Relaxed structures: AlNbTe4

In a sheet of AlNbTe4, a fraction x of the Nb atoms was replaced by Ta. Every composition used one cell of 24 atoms with 4 of these sites, and the atoms and the in-plane lattice relaxed.

A sheet of AlNbTe4, relaxed in PBEsol (VASP):
24
Lattice="-6.864 7.1215 0 -6.864 -7.1215 0 0 0 16.4776" pbc="T T F"
Te -8.079 -5.341 6.544
Te -4.642 -3.561 6.479
Te -8.079 -1.78 6.544
Te -11.506 0 6.479
Te -4.642 0 6.479
Te -8.079 1.78 6.544
Te -4.642 3.561 6.479
Te -8.079 5.341 6.544
Al -6.864 -3.561 8.239
Nb -10.296 -1.78 8.239
Nb -3.432 -1.78 8.239
Al -6.864 0 8.239
Al 0 0 8.239
Nb -10.296 1.78 8.239
Nb -3.432 1.78 8.239
Al -6.864 3.561 8.239
Te -5.649 -5.341 9.933
Te -5.649 -1.78 9.933
Te -5.649 1.78 9.933
Te -5.649 5.341 9.933
Te -9.086 -3.561 9.998
Te -9.086 0 9.998
Te -2.222 0 9.998
Te -9.086 3.561 9.998

A sheet of Al4TaNb3Te16, relaxed in PBEsol (VASP):
24
Lattice="-6.8714 7.1347 0 -6.8714 -7.1347 0 0 0 16.544" pbc="T T F"
Te -4.646 -3.568 6.527
Te -11.517 0 6.527
Te -4.644 0.003 6.506
Te -4.644 3.565 6.506
Te -8.082 -5.351 6.589
Te -8.086 -1.79 6.582
Te -8.099 1.784 6.576
Te -8.086 5.357 6.582
Al -6.887 -3.565 8.29
Nb -10.307 -1.798 8.272
Nb -3.436 -1.769 8.272
Al -6.856 -0.002 8.254
Al -0.015 -0.002 8.29
Ta -10.307 1.784 8.272
Nb -3.436 1.784 8.272
Al -6.856 3.57 8.254
Te -5.644 -5.351 9.968
Te -9.099 -3.57 10.037
Te -5.657 -1.778 9.962
Te -9.097 0 10.017
Te -2.228 0.003 10.037
Te -5.661 1.784 9.955
Te -9.097 3.567 10.017
Te -5.657 5.345 9.962

A sheet of Al2TaNbTe8, relaxed in PBEsol (VASP):
24
Lattice="-6.882 7.1501 0 -6.882 -7.1501 0 0 0 16.544" pbc="T T F"
Te -4.65 -3.578 6.522
Te -11.532 0.003 6.522
Te -4.65 0.003 6.522
Te -4.65 3.572 6.522
Te -8.106 -5.363 6.588
Te -8.096 -1.788 6.587
Te -8.106 1.788 6.588
Te -8.096 5.363 6.587
Al -6.882 -3.571 8.272
Nb -10.323 -1.788 8.272
Nb -3.441 -1.788 8.272
Al -6.882 -0.004 8.272
Ta -10.323 1.788 8.272
Ta -3.441 1.788 8.272
Al -6.882 3.579 8.272
Al -6.882 7.146 8.272
Te -5.658 -5.363 9.956
Te -9.114 -3.578 10.022
Te -5.668 -1.788 9.957
Te -9.114 0.003 10.022
Te -2.232 0.003 10.022
Te -5.658 1.788 9.956
Te -9.114 3.572 10.022
Te -5.668 5.363 9.957

A sheet of Al4Ta3NbTe16, relaxed in PBEsol (VASP):
24
Lattice="-6.8889 7.1659 0 -6.8889 -7.1659 0 0 0 16.544" pbc="T T F"
Te -4.651 -3.584 6.516
Te -11.54 0.003 6.535
Te -4.651 0.001 6.516
Te -4.651 3.58 6.535
Te -8.112 -5.379 6.593
Te -8.115 -1.791 6.586
Te -8.112 1.796 6.593
Te -8.098 5.374 6.599
Al -6.875 -3.581 8.256
Ta -10.333 -1.791 8.272
Nb -3.444 -1.791 8.272
Al -6.875 -0.002 8.256
Al -0.014 -0.002 8.288
Ta -10.333 1.806 8.272
Ta -3.444 1.777 8.272
Al -6.903 3.585 8.288
Te -5.679 -1.791 9.945
Te -5.666 -5.37 9.951
Te -9.127 -3.586 10.009
Te -9.127 0.003 10.009
Te -2.238 0.001 10.028
Te -5.666 1.787 9.951
Te -9.127 3.582 10.028
Te -5.663 5.374 9.958

A sheet of AlTaTe4, relaxed in PBEsol (VASP):
24
Lattice="-6.8942 7.1868 0 -6.8942 -7.1868 0 0 0 16.544" pbc="T T F"
Te -4.651 -3.593 6.531
Te -11.546 0 6.531
Te -4.651 0 6.531
Te -4.651 3.593 6.531
Te -8.115 -5.39 6.598
Te -8.115 -1.797 6.598
Te -8.115 1.797 6.598
Te -8.115 5.39 6.598
Al -6.894 -3.593 8.272
Ta -10.341 -1.797 8.272
Ta -3.447 -1.797 8.272
Al -6.894 0 8.272
Al 0 0 8.272
Ta -10.341 1.797 8.272
Ta -3.447 1.797 8.272
Al -6.894 3.593 8.272
Te -5.673 -5.39 9.946
Te -5.673 -1.797 9.946
Te -5.673 1.797 9.946
Te -5.673 5.39 9.946
Te -9.137 -3.593 10.013
Te -9.137 0 10.013
Te -2.243 0 10.013
Te -9.137 3.593 10.013
